MgCd6ZnS8 (P-42m)

MgCd6ZnS8 was modelled from MgCd6ZnSe8 (P-42m; itself made from Cd3ZnSe4 by substitution) by replacing Se by S.

How was it computed?
Structure relaxed by PBEsol in the program VASP. Also run on that structure: the hybrid HSE06 (VASP). Relaxed separately: the machine-learned potential PET-MAD-S 1.6+D3(BJ).

Computing times, on virtual CPUs of a shared Intel Xeon server
Method | k-points | One run
PBEsol (VASP) | 5×5×2 | 5 min on 1 CPU
HSE06 (VASP) | 3×3×1 | 7.9 min on 4 CPUs
DD-r2SCANH (VASP) | 3×3×1 | 6.9 min on 4 CPUs
PET-MAD-S 1.6+D3(BJ) | n/a | under 1 s on 1 CPU
One run is the wall time to compute the 16-atom cell from scratch, at fixed geometry with those k-points, plus any analysis of its bands, orbitals and charges, which differs between methods. One run of DD-r2SCANH (VASP) leaves out the run for its permittivity.

The formation energy's elemental references include the S8 molecule.

Where are the atoms?
The crystal is tetragonal (P-42m). Its primitive cell in fractional coordinates:
a, b, c = 5.746, 5.746, 11.506 Å; α, β, γ = 90°, 90°, 90°
Mg 0 0 0
Zn 0 0 0.5
S 0.7638 0.7638 0.3836
S 0.2362 0.2362 0.3836
S 0.2448 0.7552 0.1242
S 0.7552 0.2448 0.1242
S 0.7552 0.7552 0.8758
S 0.2448 0.2448 0.8758
S 0.2362 0.7638 0.6164
S 0.7638 0.2362 0.6164
Cd 0.5 0.5 0
Cd 0 0.5 0.254
Cd 0.5 0 0.254
Cd 0.5 0.5 0.5
Cd 0 0.5 0.746
Cd 0.5 0 0.746

What does the calculation predict?
Property | Method and value
Band gap (eV) | PBEsol gives 1.37, HSE06 gives 2.58
Formation energy (eV/atom) | PBEsol gives −0.738, PET-MAD-S 1.6+D3(BJ) gives −0.986
Volume per atom (Å³) | PBEsol gives 23.74, PET-MAD-S 1.6+D3(BJ) gives 23.83
Bulk modulus (GPa) | PBEsol gives 63, PET-MAD-S 1.6+D3(BJ) gives 64
Harmonic-mean electron mass (m_e) | PBEsol gives 0.145
Harmonic-mean hole mass (m_e) | PBEsol gives 0.35

In PBEsol the gap is direct; the valence edge is mainly S p; the conduction edge is mainly S s and Cd s.

What is known of its stability?
At 0 K, PBEsol finds no imaginary vibration at the zone centre.